Relaxed structures: Rb2MnBr4

In Rb2MnBr4, every Rb atom was replaced by K or Cs. Each began in the structure of Rb2MnBr4, and the atoms and the lattice relaxed within its symmetry.

Rb2MnBr4 (I4/mmm), spin-polarized, not the ground state, relaxed in HSE06:
{"group": "I4/mmm", "cell": {"a": 5.398, "c": 17.051}, "sites": [["Br", "4c", 0, 0.5, 0], ["Br", "4e", 0, 0, 0.157], ["Mn", "2a", 0, 0, 0], ["Rb", "4e", 0, 0, 0.3597]]}

Rb2MnBr4 (I4/mmm), spin-polarized, not the ground state, relaxed in r2SCAN+rVV10:
{"group": "I4/mmm", "cell": {"a": 5.285, "c": 16.857}, "sites": [["Br", "4c", 0, 0.5, 0], ["Br", "4e", 0, 0, 0.1591], ["Mn", "2a", 0, 0, 0], ["Rb", "4e", 0, 0, 0.3595]]}

K2MnBr4 (I4/mmm), spin-polarized, not the ground state, unstable to distortion according to a learned potential, relaxed in PBEsol:
{"group": "I4/mmm", "cell": {"a": 5.248, "c": 16.172}, "sites": [["Br", "4c", 0, 0.5, 0], ["Br", "4e", 0, 0, 0.1622], ["K", "4e", 0, 0, 0.3615], ["Mn", "2a", 0, 0, 0]]}

K2MnBr4 (I4/mmm), spin-polarized, not the ground state, unstable to distortion according to a learned potential, relaxed in r2SCAN:
{"group": "I4/mmm", "cell": {"a": 5.309, "c": 16.381}, "sites": [["Br", "4c", 0, 0.5, 0], ["Br", "4e", 0, 0, 0.1629], ["K", "4e", 0, 0, 0.3611], ["Mn", "2a", 0, 0, 0]]}

K2MnBr4 (I4/mmm), spin-polarized, not the ground state, unstable to distortion according to a learned potential, relaxed in r2SCAN+rVV10:
{"group": "I4/mmm", "cell": {"a": 5.253, "c": 16.26}, "sites": [["Br", "4c", 0, 0.5, 0], ["Br", "4e", 0, 0, 0.1641], ["K", "4e", 0, 0, 0.3612], ["Mn", "2a", 0, 0, 0]]}

Cs2MnBr4 (I4/mmm), spin-polarized, not the ground state, relaxed in PBEsol:
{"group": "I4/mmm", "cell": {"a": 5.341, "c": 17.4}, "sites": [["Br", "4c", 0, 0.5, 0], ["Br", "4e", 0, 0, 0.1512], ["Cs", "4e", 0, 0, 0.3585], ["Mn", "2a", 0, 0, 0]]}

Cs2MnBr4 (I4/mmm), spin-polarized, not the ground state, relaxed in r2SCAN:
{"group": "I4/mmm", "cell": {"a": 5.428, "c": 17.722}, "sites": [["Br", "4c", 0, 0.5, 0], ["Br", "4e", 0, 0, 0.1511], ["Cs", "4e", 0, 0, 0.3579], ["Mn", "2a", 0, 0, 0]]}

Cs2MnBr4 (I4/mmm), spin-polarized, not the ground state, relaxed in r2SCAN+rVV10:
{"group": "I4/mmm", "cell": {"a": 5.362, "c": 17.543}, "sites": [["Br", "4c", 0, 0.5, 0], ["Br", "4e", 0, 0, 0.1527], ["Cs", "4e", 0, 0, 0.3573], ["Mn", "2a", 0, 0, 0]]}

K2MnBr4 (I4/mmm), held on the lattice of Rb2MnBr4, spin-polarized, relaxed in HSE06:
{"group": "I4/mmm", "cell": {"a": 5.398, "c": 17.053}, "sites": [["Br", "4c", 0, 0.5, 0], ["Br", "4e", 0, 0, 0.1583], ["K", "4e", 0, 0, 0.3609], ["Mn", "2a", 0, 0, 0]]}

K2MnBr4 (I4/mmm), held on the lattice of Rb2MnBr4, spin-polarized, relaxed in PBEsol:
{"group": "I4/mmm", "cell": {"a": 5.277, "c": 16.747}, "sites": [["Br", "4c", 0, 0.5, 0], ["Br", "4e", 0, 0, 0.1585], ["K", "4e", 0, 0, 0.3613], ["Mn", "2a", 0, 0, 0]]}

K2MnBr4 (I4/mmm), held on the lattice of Rb2MnBr4, spin-polarized, relaxed in r2SCAN:
{"group": "I4/mmm", "cell": {"a": 5.345, "c": 16.997}, "sites": [["Br", "4c", 0, 0.5, 0], ["Br", "4e", 0, 0, 0.1592], ["K", "4e", 0, 0, 0.3607], ["Mn", "2a", 0, 0, 0]]}

K2MnBr4 (I4/mmm), held on the lattice of Rb2MnBr4, spin-polarized, relaxed in r2SCAN+rVV10:
{"group": "I4/mmm", "cell": {"a": 5.285, "c": 16.854}, "sites": [["Br", "4c", 0, 0.5, 0], ["Br", "4e", 0, 0, 0.1607], ["K", "4e", 0, 0, 0.3601], ["Mn", "2a", 0, 0, 0]]}
